Relaxed structures: YSc2InN4

In YSc2InN4, one In atom in 4 was replaced by Ga or Ge. All runs used one cell of 32 atoms, in which the atoms and the lattice relaxed.

Ga substituting for In in YSc2InN4 (Pmmm), 1 in 4, relaxed in r2SCAN (VASP):
{"group": "Fmmm", "cell": {"a": 9.374, "b": 12.954, "c": 13.095}, "sites": [["Ga", "4a", 0, 0, 0], ["In", "4b", 0, 0, 0.5], ["In", "8i", 0, 0, 0.2485], ["N", "8d", 0.25, 0, 0.25], ["N", "8e", 0.25, 0.25, 0], ["N", "8f", 0.25, 0.25, 0.25], ["N", "8g", 0.2412, 0, 0], ["N", "16m", 0, 0.119, 0.121], ["N", "16m", 0, 0.1225, 0.375], ["Sc", "32p", 0.2481, 0.1215, 0.1242], ["Y", "8c", 0, 0.25, 0.25], ["Y", "8h", 0, 0.2492, 0]]}

Ga substituting for In in YSc2InN4 (Pmmm), 1 in 4, relaxed in PBEsol (VASP):
{"group": "Fmmm", "cell": {"a": 9.317, "b": 12.852, "c": 13.02}, "sites": [["Ga", "4a", 0, 0, 0], ["In", "4b", 0, 0, 0.5], ["In", "8i", 0, 0, 0.2484], ["N", "8d", 0.25, 0, 0.25], ["N", "8e", 0.25, 0.25, 0], ["N", "8f", 0.25, 0.25, 0.25], ["N", "8g", 0.241, 0, 0], ["N", "16m", 0, 0.1197, 0.1211], ["N", "16m", 0, 0.1231, 0.3749], ["Sc", "32p", 0.2482, 0.1217, 0.1243], ["Y", "8c", 0, 0.25, 0.25], ["Y", "8h", 0, 0.2493, 0]]}

Ga substituting for In in YSc2InN4 (Pmmm), 1 in 4, relaxed in optB88-vdW (CP2K):
{"group": "Fmmm", "cell": {"a": 9.409, "b": 12.994, "c": 13.166}, "sites": [["Ga", "4a", 0, 0, 0], ["In", "4b", 0, 0, 0.5], ["In", "8i", 0, 0, 0.2485], ["N", "8d", 0.25, 0, 0.25], ["N", "8e", 0.25, 0.25, 0], ["N", "8f", 0.25, 0.25, 0.25], ["N", "8g", 0.2411, 0, 0], ["N", "16m", 0, 0.1202, 0.1212], ["N", "16m", 0, 0.1236, 0.375], ["Sc", "32p", 0.2481, 0.1217, 0.1242], ["Y", "8c", 0, 0.25, 0.25], ["Y", "8h", 0, 0.2493, 0]]}

Ge substituting for In in YSc2InN4 (Pmmm), 1 in 4, relaxed in r2SCAN (VASP):
{"group": "Fmmm", "cell": {"a": 9.363, "b": 12.954, "c": 13.06}, "sites": [["Ge", "4a", 0, 0, 0], ["In", "4b", 0, 0, 0.5], ["In", "8i", 0, 0, 0.2488], ["N", "8d", 0.25, 0, 0.25], ["N", "8e", 0.25, 0.25, 0], ["N", "8f", 0.25, 0.25, 0.25], ["N", "8g", 0.2321, 0, 0], ["N", "16m", 0, 0.1165, 0.1184], ["N", "16m", 0, 0.1217, 0.3751], ["Sc", "32p", 0.2487, 0.1221, 0.1246], ["Y", "8c", 0, 0.25, 0.25], ["Y", "8h", 0, 0.2498, 0.5]]}

Ge substituting for In in YSc2InN4 (Pmmm), 1 in 4, relaxed in PBEsol (VASP):
{"group": "Fmmm", "cell": {"a": 9.306, "b": 12.852, "c": 12.983}, "sites": [["Ge", "4a", 0, 0, 0], ["In", "4b", 0, 0, 0.5], ["In", "8i", 0, 0, 0.2486], ["N", "8d", 0.25, 0, 0.25], ["N", "8e", 0.25, 0.25, 0], ["N", "8f", 0.25, 0.25, 0.25], ["N", "8g", 0.232, 0, 0], ["N", "16m", 0, 0.1172, 0.1184], ["N", "16m", 0, 0.1222, 0.375], ["Sc", "32p", 0.2489, 0.1224, 0.1247], ["Y", "8c", 0, 0.25, 0.25], ["Y", "8h", 0, 0.2496, 0.5]]}

Ge substituting for In in YSc2InN4 (Pmmm), 1 in 4, relaxed in optB88-vdW (CP2K):
{"group": "Fmmm", "cell": {"a": 9.401, "b": 13.036, "c": 13.176}, "sites": [["Ge", "4a", 0, 0, 0], ["In", "4b", 0, 0, 0.5], ["In", "8i", 0, 0, 0.2489], ["N", "8d", 0.25, 0, 0.25], ["N", "8e", 0.25, 0.25, 0], ["N", "8f", 0.25, 0.25, 0.25], ["N", "8g", 0.237, 0, 0], ["N", "16m", 0, 0.1207, 0.121], ["N", "16m", 0, 0.1232, 0.375], ["Sc", "32p", 0.249, 0.1223, 0.1246], ["Y", "8c", 0, 0.25, 0.25], ["Y", "8h", 0, 0.2498, 0.5]]}
